Relaxed structures: WSeS

One point defect at a time was put into WSeS: W vacancy (next to 3 S and 3 Se); Se-on-W antisite (next to 3 S and 3 Se); W vacancy (next to 6 S). The perfect cell has 36 atoms. Its lattice was held, and the atoms relaxed.

A neutral W vacancy (next to 3 S and 3 Se) in WSeS (P-6m2), 36-atom cell, spin-polarized, relaxed in PBE+D3(BJ) (VASP):
{"group": "P31m", "cell": {"a": 5.569, "c": 24.943}, "sites": [["S", "1a", 0, 0, 0.562], ["S", "1a", 0, 0, 0.6864], ["S", "2b", "1/3", "2/3", 0.5618], ["S", "2b", "1/3", "2/3", 0.6864], ["S", "3c", 0, 0.3333, 0.8031], ["S", "3c", 0, 0.336, 0.4463], ["Se", "1a", 0, 0, 0.0559], ["Se", "1a", 0, 0, 0.1932], ["Se", "2b", "1/3", "2/3", 0.0558], ["Se", "2b", "1/3", "2/3", 0.1932], ["Se", "3c", 0, 0.3333, 0.9339], ["Se", "3c", 0, 0.3345, 0.3181], ["W", "1a", 0, 0, 0.8648], ["W", "2b", "1/3", "2/3", 0.3898], ["W", "2b", "1/3", "2/3", 0.8648], ["W", "3c", 0, 0.3336, 0.1244], ["W", "3c", 0, 0.3336, 0.6241]]}

A neutral Se-on-W antisite (next to 3 S and 3 Se) in WSeS (P-6m2), 36-atom cell, spin-polarized, relaxed in PBE+D3(BJ) (VASP):
36
Lattice="4.8228 -2.7845 0 0 -5.5689 0 0 0 -24.9427" pbc="T T T"
Se 4.787 -6.508 -23.529
Se 3.18 -3.723 -23.529
Se 1.573 -0.939 -23.529
W 1.572 -4.652 -21.818
W 4.788 -4.652 -21.818
W 3.18 -1.868 -21.815
Se 4.788 -6.508 -20.102
Se 3.18 -3.723 -20.105
Se 1.573 -0.94 -20.105
Se 1.673 -4.745 -17.11
Se 4.757 -4.518 -17.11
Se 3.137 -1.892 -17.118
W 3.158 -3.668 -15.333
Se 0.476 -3.429 -15.312
W 1.61 -0.987 -15.333
S 3.148 -1.886 -13.798
S 1.706 -4.776 -13.739
S 4.747 -4.475 -13.739
S 4.808 -6.497 -10.91
S 3.2 -3.708 -10.907
S 1.595 -0.93 -10.907
W 1.593 -4.64 -9.356
W 4.808 -4.64 -9.356
W 3.201 -1.855 -9.354
S 4.809 -6.496 -7.801
S 3.2 -3.713 -7.801
S 1.592 -0.927 -7.801
S 1.583 -4.646 -4.881
S 4.799 -4.646 -4.881
S 3.191 -1.861 -4.881
W 4.798 -6.502 -3.34
W 3.191 -3.718 -3.34
W 1.583 -0.933 -3.34
Se 1.583 -4.646 -1.618
Se 4.798 -4.646 -1.618
Se 3.191 -1.861 -1.618

A neutral W vacancy (next to 6 S) in WSeS (P-6m2), 36-atom cell, relaxed in PBE+D3(BJ) (VASP):
{"group": "P321", "cell": {"a": 5.569, "c": 24.943}, "sites": [["S", "2c", 0, 0, 0.3216], ["S", "2d", "1/3", "2/3", 0.3213], ["S", "2d", "1/3", "2/3", 0.6785], ["S", "6g", 0.0151, 0.6636, 0.4395], ["Se", "2c", 0, 0, 0.1907], ["Se", "2d", "1/3", "2/3", 0.1906], ["Se", "2d", "1/3", "2/3", 0.8094], ["Se", "6g", 0, 0.6667, 0.9314], ["W", "1a", 0, 0, 0], ["W", "2d", "1/3", "2/3", 0], ["W", "2d", "1/3", "2/3", 0.5125], ["W", "6g", 0.0001, 0.6667, 0.7403]]}
